Relaxed structures: Mo2C

In Mo2C, one C atom in 8 was replaced by B, N or Si. All runs used one cell of 24 atoms, in which the atoms and the lattice relaxed.

Mo2C (Pbcn), relaxed in optPBE-vdW (VASP):
{"group": "Pbcn", "cell": {"a": 4.759, "b": 6.084, "c": 5.244}, "sites": [["C", "4c", 0, 0.3773, 0.25], ["Mo", "8d", 0.245, 0.122, 0.0793]]}

B substituting for C in Mo2C (Pbcn), 1 in 8, relaxed in r2SCAN (VASP):
24
Lattice="-4.7272 0 -5.2371 4.7277 0 -5.2376 4.7275 -6.0681 -0.0003" pbc="T T T"
Mo 3.502 -3.752 -8.296
Mo -1.146 -0.729 -8.269
Mo 5.891 -5.352 -7.456
Mo 1.206 -2.296 -7.434
C 0 -3.783 -6.547
B 4.728 -3.765 -6.547
C -2.363 -0.742 -6.549
C 2.363 -0.742 -6.545
Mo 8.296 -5.332 -5.657
Mo -1.205 -2.296 -5.66
Mo 3.564 -5.352 -5.638
Mo 3.497 -2.287 -5.616
Mo 1.206 -3.776 -4.821
Mo 5.954 -3.752 -4.798
Mo -3.567 -0.746 -4.825
Mo 1.147 -0.729 -4.825
C 2.364 -5.329 -3.928
C 7.091 -5.336 -3.928
C -0.001 -2.289 -3.934
C 4.728 -2.289 -3.923
Mo 3.521 -3.776 -3.036
Mo -1.16 -0.746 -3.031
Mo 5.887 -5.332 -2.2
Mo 1.231 -2.287 -2.24

B substituting for C in Mo2C (Pbcn), 1 in 8, relaxed in PBEsol (VASP):
24
Lattice="-4.7089 0 -5.2005 4.7091 0 -5.2008 4.709 -6.0198 -0.0001" pbc="T T T"
Mo 3.491 -3.727 -8.242
Mo -1.145 -0.726 -8.213
Mo 5.871 -5.309 -7.403
Mo 1.198 -2.276 -7.381
C 0 -3.756 -6.501
B 4.709 -3.737 -6.501
C -2.353 -0.74 -6.502
C 2.353 -0.74 -6.499
Mo 3.547 -5.309 -5.599
Mo 8.26 -5.287 -5.618
Mo -1.198 -2.276 -5.62
Mo 3.485 -2.263 -5.579
Mo 1.199 -3.748 -4.785
Mo 5.927 -3.727 -4.76
Mo -3.551 -0.743 -4.789
Mo 1.145 -0.726 -4.789
C 2.355 -5.284 -3.901
C 7.064 -5.289 -3.901
C 0.001 -2.268 -3.906
C 4.708 -2.268 -3.895
Mo 3.51 -3.748 -3.016
Mo -1.157 -0.743 -3.011
Mo 5.867 -5.287 -2.183
Mo 1.225 -2.263 -2.222

B substituting for C in Mo2C (Pbcn), 1 in 8, relaxed in optPBE-vdW (VASP):
24
Lattice="-4.7547 0 -5.2679 4.7546 0 -5.2678 4.7547 -6.0969 0" pbc="T T T"
Mo 3.522 -3.771 -8.346
Mo -1.153 -0.731 -8.318
Mo 5.923 -5.38 -7.499
Mo 1.213 -2.308 -7.477
C 0 -3.804 -6.585
B 4.755 -3.785 -6.585
C -2.376 -0.749 -6.586
C 2.376 -0.749 -6.583
Mo 3.586 -5.38 -5.67
Mo 8.344 -5.358 -5.69
Mo -1.213 -2.308 -5.693
Mo 3.516 -2.297 -5.649
Mo -3.59 -0.749 -4.852
Mo 1.152 -0.731 -4.852
Mo 1.214 -3.793 -4.848
Mo 5.987 -3.771 -4.824
C 2.377 -5.351 -3.951
C 7.132 -5.358 -3.951
C 0 -2.297 -3.957
C 4.755 -2.297 -3.945
Mo 3.541 -3.793 -3.054
Mo -1.165 -0.749 -3.05
Mo 1.239 -2.297 -2.252
Mo 5.92 -5.358 -2.212

N substituting for C in Mo2C (Pbcn), 1 in 8, relaxed in r2SCAN (VASP):
24
Lattice="-4.7367 0 -5.2003 4.7349 0 -5.1986 4.7358 -6.052 0.0009" pbc="T T T"
Mo 3.537 -3.784 -8.226
Mo -1.181 -0.751 -8.222
Mo 5.893 -5.311 -7.385
Mo 1.203 -2.287 -7.401
C -0.001 -3.759 -6.499
N 4.735 -3.779 -6.498
C -2.364 -0.736 -6.492
C 2.362 -0.736 -6.507
Mo 3.576 -5.311 -5.612
Mo 8.317 -5.313 -5.609
Mo -1.205 -2.287 -5.597
Mo 3.539 -2.268 -5.642
Mo 1.209 -3.762 -4.794
Mo 5.932 -3.784 -4.771
Mo 1.178 -0.751 -4.777
Mo -3.581 -0.736 -4.783
C 2.367 -5.311 -3.899
C 7.103 -5.299 -3.898
C 0.011 -2.288 -3.896
C 4.724 -2.288 -3.902
Mo 3.526 -3.762 -3.004
Mo -1.157 -0.736 -3.017
Mo 5.889 -5.313 -2.188
Mo 1.195 -2.268 -2.156

N substituting for C in Mo2C (Pbcn), 1 in 8, relaxed in PBEsol (VASP):
24
Lattice="-4.7173 0 -5.1644 4.716 0 -5.1632 4.7167 -6.0011 0.0006" pbc="T T T"
Mo 3.522 -3.75 -8.164
Mo -1.174 -0.745 -8.164
Mo 5.872 -5.262 -7.332
Mo 1.198 -2.266 -7.346
N 4.716 -3.75 -6.454
C -0.001 -3.732 -6.455
C 2.355 -0.735 -6.46
C -2.357 -0.735 -6.449
Mo 3.56 -5.262 -5.576
Mo 8.281 -5.267 -5.571
Mo -1.199 -2.266 -5.563
Mo 3.526 -2.255 -5.601
Mo 1.202 -3.732 -4.758
Mo 5.909 -3.75 -4.745
Mo -3.563 -0.731 -4.749
Mo 1.172 -0.745 -4.745
C 2.358 -5.262 -3.873
C 7.075 -5.253 -3.872
C 0.007 -2.265 -3.869
C 4.708 -2.265 -3.876
Mo 3.514 -3.732 -2.987
Mo -1.155 -0.731 -2.997
Mo 5.868 -5.267 -2.173
Mo 1.19 -2.255 -2.145

N substituting for C in Mo2C (Pbcn), 1 in 8, relaxed in optPBE-vdW (VASP):
24
Lattice="-4.7658 0 -5.2303 4.764 0 -5.2286 4.7649 -6.0794 0.0008" pbc="T T T"
Mo 3.556 -3.798 -8.272
Mo -1.185 -0.752 -8.269
Mo 5.929 -5.335 -7.427
Mo 1.211 -2.298 -7.442
C -0.001 -3.78 -6.537
N 4.764 -3.799 -6.536
C -2.379 -0.743 -6.53
C 2.377 -0.743 -6.543
Mo 3.559 -2.282 -5.673
Mo 3.599 -5.335 -5.645
Mo 8.369 -5.339 -5.642
Mo -1.213 -2.298 -5.632
Mo 1.216 -3.778 -4.82
Mo 5.972 -3.798 -4.8
Mo 1.182 -0.752 -4.805
Mo -3.603 -0.739 -4.81
C 2.382 -5.332 -3.922
C 7.147 -5.321 -3.921
C 0.009 -2.295 -3.918
C 4.754 -2.295 -3.925
Mo 3.547 -3.778 -3.024
Mo -1.163 -0.739 -3.035
Mo 5.924 -5.339 -2.2
Mo 1.205 -2.282 -2.17

Si substituting for C in Mo2C (Pbcn), 1 in 8, relaxed in r2SCAN (VASP):
24
Lattice="-4.7641 0 -5.3377 4.7744 0 -5.3476 4.7692 -6.1032 -0.0049" pbc="T T T"
Mo 3.509 -3.73 -8.632
Mo -1.123 -0.699 -8.438
Mo 5.97 -5.498 -7.694
Mo 1.213 -2.312 -7.571
C 0.006 -3.822 -6.678
Si 4.776 -3.734 -6.683
C -2.385 -0.754 -6.679
C 2.398 -0.754 -6.678
Mo 8.389 -5.39 -5.774
Mo -1.2 -2.312 -5.786
Mo 3.581 -5.498 -5.673
Mo 3.39 -2.242 -5.559
Mo 1.208 -3.817 -4.941
Mo -3.603 -0.758 -4.922
Mo 1.136 -0.699 -4.919
Mo 6.043 -3.73 -4.735
C 0.02 -2.271 -4.069
C 2.388 -5.373 -4.009
C 7.158 -5.37 -4.014
C 4.757 -2.271 -3.95
Mo 3.569 -3.817 -3.078
Mo -1.158 -0.758 -3.087
Mo 1.387 -2.242 -2.46
Mo 5.926 -5.39 -2.255

Si substituting for C in Mo2C (Pbcn), 1 in 8, relaxed in PBEsol (VASP):
24
Lattice="-4.7474 0 -5.2986 4.7542 0 -5.3052 4.7508 -6.0568 -0.0033" pbc="T T T"
Mo 3.498 -3.719 -8.57
Mo -1.118 -0.693 -8.37
Mo 5.95 -5.443 -7.625
Mo 1.203 -2.292 -7.511
C 0.004 -3.798 -6.627
Si 4.755 -3.683 -6.631
C -2.373 -0.752 -6.63
C 2.381 -0.752 -6.625
Mo 8.345 -5.341 -5.731
Mo -1.194 -2.292 -5.744
Mo 3.56 -5.443 -5.637
Mo 3.375 -2.208 -5.506
Mo 1.197 -3.796 -4.9
Mo -3.583 -0.764 -4.887
Mo 1.127 -0.693 -4.885
Mo 6.012 -3.719 -4.691
C 2.378 -5.336 -3.978
C 7.129 -5.338 -3.981
C 0.016 -2.254 -4.04
C 4.74 -2.254 -3.916
Mo 3.559 -3.796 -3.056
Mo -1.163 -0.764 -3.062
Mo 1.381 -2.208 -2.45
Mo 5.913 -5.341 -2.232

Si substituting for C in Mo2C (Pbcn), 1 in 8, relaxed in optPBE-vdW (VASP):
24
Lattice="-4.795 0 -5.3695 4.8039 0 -5.378 4.7994 -6.1332 -0.0043" pbc="T T T"
Mo 3.533 -3.753 -8.688
Mo -1.127 -0.698 -8.487
Mo 6.005 -5.527 -7.738
Mo 1.222 -2.325 -7.614
C 0.006 -3.845 -6.717
Si 4.805 -3.746 -6.721
C -2.397 -0.761 -6.719
C 2.409 -0.761 -6.716
Mo 8.439 -5.416 -5.808
Mo -1.21 -2.325 -5.82
Mo 3.605 -5.527 -5.705
Mo 3.409 -2.246 -5.587
Mo 1.216 -3.837 -4.969
Mo -3.628 -0.764 -4.953
Mo 1.138 -0.698 -4.947
Mo 6.077 -3.753 -4.755
C 0.02 -2.279 -4.095
C 2.403 -5.399 -4.032
C 7.202 -5.397 -4.037
C 4.786 -2.279 -3.97
Mo 3.59 -3.837 -3.096
Mo -1.165 -0.764 -3.103
Mo 1.398 -2.246 -2.478
Mo 5.966 -5.416 -2.265
